Relaxed structures: Sn5Ge11

In Sn5Ge11, one Sn atom in 10 (site 1 of 3) was replaced by Ga or Sb. All runs used one cell of 32 atoms, in which the atoms and the lattice relaxed.

Sn5Ge11 (Pmm2), relaxed in r2SCAN:
{"group": "Pmm2", "cell": {"a": 4.21, "b": 16.862, "c": 5.971}, "sites": [["Ge", "1a", 0, 0, 0.2548], ["Ge", "1b", 0, 0.5, 0.215], ["Ge", "1c", 0.5, 0, 0.4832], ["Ge", "2g", 0, 0.1201, 0.0186], ["Ge", "2g", 0, 0.3787, 0.9825], ["Ge", "2h", 0.5, 0.2558, 0.519], ["Ge", "2h", 0.5, 0.3755, 0.7521], ["Sn", "1d", 0.5, 0.5, 0.4801], ["Sn", "2g", 0, 0.2535, 0.2557], ["Sn", "2h", 0.5, 0.1236, 0.7557]]}

Ga substituting for Sn (site 1 of 3) in Sn5Ge11 (Pmm2), 1 in 10, relaxed in r2SCAN:
{"group": "Amm2", "cell": {"a": 16.745, "b": 8.368, "c": 11.905}, "sites": [["Ga", "2b", 0.5, 0, 0.0096], ["Ge", "2a", 0, 0, 0.0083], ["Ge", "2a", 0, 0, 0.5087], ["Ge", "4c", 0.2577, 0, 0.4906], ["Ge", "4c", 0.2601, 0, 0.989], ["Ge", "4c", 0.3773, 0, 0.3723], ["Ge", "4c", 0.3842, 0, 0.8788], ["Ge", "4d", 0, 0.2499, 0.1233], ["Ge", "4e", 0.5, 0.2359, 0.1345], ["Ge", "8f", 0.1212, 0.2499, 0.7405], ["Ge", "8f", 0.3821, 0.2477, 0.7589], ["Sn", "2b", 0.5, 0, 0.5132], ["Sn", "4c", 0.1246, 0, 0.373], ["Sn", "4c", 0.1255, 0, 0.8734], ["Sn", "8f", 0.2558, 0.2493, 0.1232]]}

Ga substituting for Sn (site 1 of 3) in Sn5Ge11 (Pmm2), 1 in 10, relaxed in PBEsol:
{"group": "Amm2", "cell": {"a": 16.714, "b": 8.361, "c": 11.891}, "sites": [["Ga", "2b", 0.5, 0, 0.0094], ["Ge", "2a", 0, 0, 0.0085], ["Ge", "2a", 0, 0, 0.5089], ["Ge", "4c", 0.2579, 0, 0.4909], ["Ge", "4c", 0.2602, 0, 0.9889], ["Ge", "4c", 0.3776, 0, 0.372], ["Ge", "4c", 0.3845, 0, 0.8784], ["Ge", "4d", 0, 0.2499, 0.1232], ["Ge", "4e", 0.5, 0.2355, 0.1341], ["Ge", "8f", 0.1212, 0.25, 0.7407], ["Ge", "8f", 0.3821, 0.2476, 0.7589], ["Sn", "2b", 0.5, 0, 0.5135], ["Sn", "4c", 0.1246, 0, 0.3733], ["Sn", "4c", 0.1255, 0, 0.8735], ["Sn", "8f", 0.2558, 0.2491, 0.1233]]}

Sb substituting for Sn (site 1 of 3) in Sn5Ge11 (Pmm2), 1 in 10, relaxed in r2SCAN:
{"group": "Amm2", "cell": {"a": 16.911, "b": 8.468, "c": 11.955}, "sites": [["Ge", "2a", 0, 0, 0.0092], ["Ge", "2a", 0, 0, 0.5093], ["Ge", "4c", 0.2548, 0, 0.4908], ["Ge", "4c", 0.2556, 0, 0.9918], ["Ge", "4c", 0.3737, 0, 0.8709], ["Ge", "4c", 0.3742, 0, 0.3743], ["Ge", "4d", 0, 0.2499, 0.6223], ["Ge", "4e", 0.5, 0.2461, 0.6444], ["Ge", "8f", 0.1195, 0.25, 0.7413], ["Ge", "8f", 0.3777, 0.247, 0.2587], ["Sb", "2b", 0.5, 0, 0.0096], ["Sn", "2b", 0.5, 0, 0.5065], ["Sn", "4c", 0.1228, 0, 0.3719], ["Sn", "4c", 0.1233, 0, 0.872], ["Sn", "8f", 0.2525, 0.2491, 0.6221]]}

Sb substituting for Sn (site 1 of 3) in Sn5Ge11 (Pmm2), 1 in 10, relaxed in PBEsol:
{"group": "Amm2", "cell": {"a": 16.888, "b": 8.451, "c": 11.931}, "sites": [["Ge", "2a", 0, 0, 0.0094], ["Ge", "2a", 0, 0, 0.5095], ["Ge", "4c", 0.2546, 0, 0.4908], ["Ge", "4c", 0.2557, 0, 0.992], ["Ge", "4c", 0.3739, 0, 0.8707], ["Ge", "4c", 0.3742, 0, 0.3742], ["Ge", "4d", 0, 0.2499, 0.6222], ["Ge", "4e", 0.5, 0.246, 0.644], ["Ge", "8f", 0.1195, 0.2499, 0.7414], ["Ge", "8f", 0.3777, 0.247, 0.2586], ["Sb", "2b", 0.5, 0, 0.0093], ["Sn", "2b", 0.5, 0, 0.5061], ["Sn", "4c", 0.1227, 0, 0.372], ["Sn", "4c", 0.1234, 0, 0.8723], ["Sn", "8f", 0.2525, 0.249, 0.6224]]}
